Relaxed structures: Au

Hydrostatic pressure was applied to Au. The atoms and the lattice relaxed at each pressure.

Au (Fm-3m), relaxed in vdW-DF-cx (SIESTA):
{"group": "Fm-3m", "cell": {"a": 4.123}, "sites": [["Au", "4a", 0, 0, 0]]}

Au (Fm-3m), at 3 GPa, relaxed in PBEsol (VASP):
{"group": "Fm-3m", "cell": {"a": 4.06}, "sites": [["Au", "4a", 0, 0, 0]]}

Au (Fm-3m), at 3 GPa, relaxed in LDA (ABINIT):
{"group": "Fm-3m", "cell": {"a": 4.025}, "sites": [["Au", "4a", 0, 0, 0]]}

Au (Fm-3m), at 3 GPa, relaxed in r2SCAN (GPAW):
{"group": "Fm-3m", "cell": {"a": 4.12}, "sites": [["Au", "4a", 0, 0, 0]]}

Au (Fm-3m), at 3 GPa, relaxed in vdW-DF-cx (SIESTA):
{"group": "Fm-3m", "cell": {"a": 4.098}, "sites": [["Au", "4a", 0, 0, 0]]}

Au (Fm-3m), at 6 GPa, relaxed in PBEsol (VASP):
{"group": "Fm-3m", "cell": {"a": 4.04}, "sites": [["Au", "4a", 0, 0, 0]]}

Au (Fm-3m), at 6 GPa, relaxed in LDA (ABINIT):
{"group": "Fm-3m", "cell": {"a": 4.007}, "sites": [["Au", "4a", 0, 0, 0]]}

Au (Fm-3m), at 6 GPa, relaxed in r2SCAN (GPAW):
{"group": "Fm-3m", "cell": {"a": 4.097}, "sites": [["Au", "4a", 0, 0, 0]]}

Au (Fm-3m), at 6 GPa, relaxed in vdW-DF-cx (SIESTA):
{"group": "Fm-3m", "cell": {"a": 4.077}, "sites": [["Au", "4a", 0, 0, 0]]}

Au (Fm-3m), at 12 GPa, relaxed in LDA (ABINIT):
{"group": "Fm-3m", "cell": {"a": 3.975}, "sites": [["Au", "4a", 0, 0, 0]]}

Au (Fm-3m), at 12 GPa, relaxed in r2SCAN (GPAW):
{"group": "Fm-3m", "cell": {"a": 4.058}, "sites": [["Au", "4a", 0, 0, 0]]}

Au (Fm-3m), at 12 GPa, relaxed in vdW-DF-cx (SIESTA):
{"group": "Fm-3m", "cell": {"a": 4.04}, "sites": [["Au", "4a", 0, 0, 0]]}
